Computed properties of ScGaBN3 (Cm)

This crystal was built from InAlBN3 (Cm; itself made from BN by substitution) by replacing Al by Ga, then replacing In by Sc.

How was it computed?
PBEsol: plane-wave DFT (VASP), gave the structure
MACE-MPA-0: machine-learned potential, relaxed for itself

Computing times, on virtual CPUs of a shared server
Method | k-points | One run
PBEsol (VASP) | 13×13×10 | 3.5 min on 8 CPUs
MACE-MPA-0 | n/a | under 1 s on 1 CPU
One run is the wall time to compute the 6-atom cell from scratch, at fixed geometry with those k-points, plus any analysis of its bands, orbitals and charges, which differs between methods.

A machine-learned potential finds that this structure, once disturbed, distorts and gains at least 189 meV per atom.

What does the calculation predict?
Method | Band gap (eV) | Formation energy (eV/atom) | Volume per atom (Å³)
PBEsol | 1.84 | −0.904 | 10.13
MACE-MPA-0 | n/a | −0.810 | 10.27

In PBEsol the gap is indirect; the valence edge is mainly N p.

What is known of its stability?
At 0 K, MACE-MPA-0 finds it unstable, with imaginary vibration at the zone centre (down to 244i cm⁻¹).

Where are the atoms?
The crystal is monoclinic (Cm). Its primitive cell in extended XYZ format, in Å:
6
Lattice="5.1171 -1.5107 -0.0258 5.1171 1.5107 -0.0258 -1.8811 0 3.9399" pbc="T T T"
B 5.582 0 2.517
N 4.856 0 1.154
N 7.139 0 2.42
N 0.008 0 3.317
Ga 0.063 0 0.023
Sc 2.764 0 1.276

Sc has 4 N at 2.05 to 2.10 Å; Ga has 4 N at 1.93 to 1.96 Å; B has 4 N at 1.54 to 1.76 Å.